Relaxed structures: Rb2Sn2O3

In Rb2Sn2O3, a fraction x of the Rb atoms was replaced by K. Every composition used one cell of 7 atoms with 2 of these sites, and the atoms and the lattice relaxed.

KRbSn2O3 (R-3m), relaxed in PBE (VASP):
{"group": "R-3m", "cell": {"a": 6.166, "c": 15.117}, "sites": [["K", "3b", 0, 0, 0.5], ["O", "9d", 0, 0.5, 0.5], ["Rb", "3a", 0, 0, 0], ["Sn", "6c", 0, 0, 0.2371]]}
